Relaxed structures: CsAu3NI

In CsAu3NI, every Cs atom was replaced by K, Rb or Tl. Each began in the structure of CsAu3NI, and the atoms and the lattice relaxed within its symmetry.

TlAu3NI (P3m1), held on the lattice of CsAu3NI, relaxed in PBEsol (VASP):
{"group": "P3m1", "cell": {"a": 5.681, "c": 6.703}, "sites": [["Au", "3d", 0.3362, 0.1681, 0.9326], ["I", "1c", "2/3", "1/3", 0.2667], ["N", "1a", 0, 0, 0.7539], ["Tl", "1b", "1/3", "2/3", 0.6816]]}
